Computed properties of Ni3Al2AgCu9 (Cm)

Ni3Al2AgCu9 was built from NiAgCu3 (R3m; itself made from Cu by substitution) by replacing 66.7% of the Ag by Al in an ordered pattern.

Structure relaxed by r2SCAN in our DFT code. Also run on that structure: the hybrid HSE06 (our DFT code). Relaxed separately: the machine-learned potential PET-OMat-S.

Computing times, on virtual CPUs of a shared AMD EPYC server
Method | k-points | One run
r2SCAN (our DFT code) | 8×8×3 | 3.7 min on 1 CPU
r2SCAN (VASP) | 8×8×3 | not given
r2SCAN (our DFT code, second run) | 8×8×3 | 2.1 min on 1 CPU
HSE06 (our DFT code) | 8×8×3 | 1.8 min on 12 CPUs
HISS (our DFT code) | 8×8×3 | 1.9 min on 12 CPUs
PET-OMat-S | n/a | under 1 s on 1 CPU
PBEsol+DMFT (w2dynamics) | 8×8×4 | not given
One run is the wall time to compute the 15-atom cell from scratch, at fixed geometry with those k-points, plus any analysis of its bands, orbitals and charges, which differs between methods. DMFT's k-points and times are for primitive cells, which can have fewer atoms, and one run covers its bands and all the iterations of its loop.

The properties listed below are for a state with no moment on Ni. HSE06 tends to make a metal's bands too wide and its moments too large, so a GGA is often nearer to measurement. The density of states is a broadened average over interpolated bands, and can be 20% or more from the value at the Fermi level itself.

Monoclinic, Cm (No. 8), with a = 4.509 Å, b = 7.783 Å, c = 10.387 Å, β = 98.6°
Ni 4b (0.164, 0.171, 0.0052), 2a (0.675, 0, 0.0052)
Cu 4b (0.066, 0.334, 0.1985), 2a (0.067, 0, 0.1987), 2a (0.464, 0, 0.3954), 4b (0.466, 0.334, 0.3958), 2a (0.851, 0, 0.5928), 4b (0.372, 0.173, 0.5929)
Al 4b (0.271, 0.333, 0.8135)
Ag 2a (0.265, 0, 0.7960)

Property | r2SCAN | HSE06 | PET-OMat-S
Formation energy (eV/atom) | −0.008 | n/a | −0.032
Volume per atom (Å³) | 12.01 | n/a | 12.35
Bulk modulus (GPa) | n/a | n/a | 140
Density of states within 0.4 eV of E_F (states/eV per atom) | 0.47 | 0.32 | n/a

It has no band gap in r2SCAN. It has none in HSE06 or HISS either. The force field EAM disagrees on the bulk modulus, giving 100 GPa. Dynamical mean-field theory (PBEsol+DMFT in w2dynamics; U = 8.5 eV and J = 0.93 eV on Ni d) describes the paramagnet at 600 K. Such results depend on U and J. The paramagnet is a Fermi liquid. It has a mass enhancement of 1.3 and no large unscreened d moment.

At 0 K, PET-OMat-S finds no imaginary vibration in a supercell of 60 atoms. Its r2SCAN energy of mixing from NiAgCu3 and NiAlCu3 in the R3m structure is −9 meV/atom.